Magnetic moments of Pr3CoGe3 (C2/m)

The starting structure is that of Tm3FeSi3 (C2/m), with Tm replaced by Pr, Fe replaced by Co, and Si replaced by Ge.

Method
VASP relaxed the atoms and the lattice in PBE, with PBE PAW potentials (Co, Ge_d, Pr_3), a 520 eV cutoff, Gaussian smearing of 0.1 eV and 7×7×2 k-points along the computed cell's own vectors. The spins are collinear and spin–orbit coupling is left out, so no moment has an orbital part. An atom's moment is the part within a sphere round it, so the atoms' moments needn't add up to the cell's.

Computing times, on virtual CPUs of a shared server
Method | k-points | Work | Runs | Total CPU time
PBE (VASP) | 7×7×2 | 1 cell of 14 atoms, relaxed | 6 | 14 h
A total includes any relaxation, mostly from another method's geometry, and further runs for band edges, spin states, other properties or references, whose cells and meshes can differ.

The 4f electrons of Pr are frozen in the core, as in Pr³⁺, so no computed moment includes theirs. By Hund's rules the free ion has 3.2 μB, from spin and orbit together, and a crystal's field can lower that. The PBE formation energy is against the pure elements, each relaxed by the same method, and has no fitted corrections. In a test on known compounds, such values lay typically 0.05 eV per atom from measured enthalpies, and over 0.18 in one case of ten. It doesn't show whether the crystal is stable against other compounds.

Results
Property | Method and value
Net spin moment of the 14-atom cell, without the 4f electrons of Pr | PBE gives 0.00 μB
Formation energy | PBE gives −0.701 eV/atom
Volume | PBE gives 23.28 Å³ per atom

In PBE the state given has no atom with a moment of 0.1 μB or more, and no gap or one of under 0.1 eV. Its spins started with sizes of 2.5 μB on Co. The crystal was first relaxed from a start with parallel spins, and two other patterns of signs were then tried at that geometry. Both ended with much the same moments as the first. An order that wasn't tried may lie lower. The relaxation kept the symmetry of the atoms and their starting spins. Any distortions of under 0.02 Å were then averaged out.

Structure
The crystal is monoclinic (C2/m). Its 14-atom cell in POSCAR format:
Pr3CoGe3
1.0
5.6096 -2.1769 0.0185
5.6096 2.1769 0.0185
-5.188 0 13.3253
Co Ge Pr
2 6 6
Direct
0.2421 0.2421 0.4192
0.7579 0.7579 0.5808
0.8473 0.8473 0.4522
0.1527 0.1527 0.5478
0.879 0.879 0.9241
0.121 0.121 0.0759
0.9441 0.9441 0.7523
0.0559 0.0559 0.2477
0.2534 0.2534 0.7705
0.7466 0.7466 0.2295
0.4744 0.4744 0.6162
0.5256 0.5256 0.3838
0.5967 0.5967 0.918
0.4033 0.4033 0.082

Spin moments in μB, without the 4f electrons of Pr, in the same order of atoms:
PBE: 0.00 0.00 0.00 0.00 0.00 0.00 0.00 0.00 0.00 0.00 0.00 0.00 0.00 0.00